Relaxed structures from a DFT study of SnO2 (P42/mnm) with Bi on 4.17% of the Sn sites (1.1×10²¹ cm⁻³); periodic array of neutral dopants, at the undoped r2SCAN lattice

They can include metastable forms, forms that only their symmetry keeps from distorting, and reference structures, such as a clean host or a free molecule. Many lattices were held, and may come from another functional.

A doped cell (1 Bi, 48 O and 23 Sn atoms, net moment 0.9 μB), relaxed in r2SCAN on the undoped crystal's lattice:
72
Lattice="0 9.5187 0 -9.5187 0 0 4.7593 4.7593 9.6027" pbc="T T T"
Sn -4.759 0 0
Bi 0.001 0 0
O -3.281 1.44 0
O -7.996 1.524 0
O -6.193 3.324 0
O -1.439 3.28 0
Sn -4.759 4.759 0
Sn 0 4.759 0
O -8.079 6.239 0
O -3.325 6.195 0
O -1.523 7.995 0
O -6.238 8.079 0
O -5.674 0.933 1.602
Sn -7.11 2.408 1.615
Sn -2.396 2.397 1.612
O -8.584 3.846 1.602
O -3.838 3.838 1.598
O -5.681 5.68 1.598
O -0.935 5.672 1.602
Sn -7.122 7.123 1.612
Sn -2.408 7.111 1.615
O -3.845 8.585 1.602
O -0.956 0.955 1.714
O -8.562 8.563 1.714
O -6.205 3.313 3.211
O -1.466 3.321 3.21
Sn -4.759 4.759 3.194
Sn 0 4.76 3.204
O -3.313 6.206 3.211
O 1.466 6.198 3.209
O -6.197 8.052 3.21
O -1.462 8.055 3.202
Sn -4.759 9.519 3.204
O -3.322 10.986 3.209
O 1.463 10.982 3.202
Sn 0 9.519 3.251
Sn -2.38 2.38 4.801
Sn 2.38 2.38 4.801
O -3.832 3.832 4.779
O 0.927 3.834 4.801
O -5.688 5.686 4.779
O -0.926 5.685 4.802
Sn -2.379 7.139 4.801
Sn 2.38 7.139 4.801
O -3.833 8.593 4.801
O 0.928 8.592 4.823
O -5.686 10.445 4.802
O -0.927 10.446 4.823
O -6.222 3.296 6.401
O -1.437 3.292 6.393
Sn -4.76 4.76 6.352
Sn 0 4.759 6.399
O -3.298 6.223 6.401
O 1.438 6.226 6.393
O -6.226 8.08 6.393
O -1.446 8.072 6.392
Sn -4.76 9.518 6.399
Sn 0 9.519 6.41
O -3.294 10.957 6.393
O 1.446 10.966 6.392
O 3.803 5.715 7.889
O -3.802 13.323 7.888
O -0.914 5.693 8.001
Sn -2.352 7.167 7.988
Sn 2.363 7.155 7.991
O -3.824 8.605 8.001
O 0.922 8.598 8.005
O -0.921 10.44 8.005
O 3.825 10.432 8.001
Sn -2.363 11.881 7.991
Sn 2.351 11.87 7.988
O 0.915 13.344 8.001
